Relaxed structures: HfV4C2N3

In HfV4C2N3 at 8 GPa, every V atom was replaced by Zr or Ta. Each began in the structure of HfV4C2N3, and the atoms and the lattice relaxed at 8 GPa within its symmetry.

HfZr4C2N3 (R3m), at 8 GPa, relaxed in PBEsol (VASP):
{"group": "R3m", "cell": {"a": 3.217, "c": 39.336}, "sites": [["C", "3a", 0, 0, 0.3993], ["C", "3a", 0, 0, 0.6001], ["Hf", "3a", 0, 0, 0.7006], ["N", "3a", 0, 0, 0.001], ["N", "3a", 0, 0, 0.1988], ["N", "3a", 0, 0, 0.8008], ["Zr", "3a", 0, 0, 0.1], ["Zr", "3a", 0, 0, 0.2997], ["Zr", "3a", 0, 0, 0.4998], ["Zr", "3a", 0, 0, 0.8999]]}

HfTa4C2N3 (R3m), at 8 GPa, relaxed in PBEsol (VASP):
{"group": "R3m", "cell": {"a": 3.106, "c": 38.225}, "sites": [["C", "3a", 0, 0, 0.4016], ["C", "3a", 0, 0, 0.5991], ["Hf", "3a", 0, 0, 0.7009], ["N", "3a", 0, 0, 0.1995], ["N", "3a", 0, 0, 0.8013], ["N", "3a", 0, 0, 0.9987], ["Ta", "3a", 0, 0, 0.1003], ["Ta", "3a", 0, 0, 0.2976], ["Ta", "3a", 0, 0, 0.5], ["Ta", "3a", 0, 0, 0.901]]}
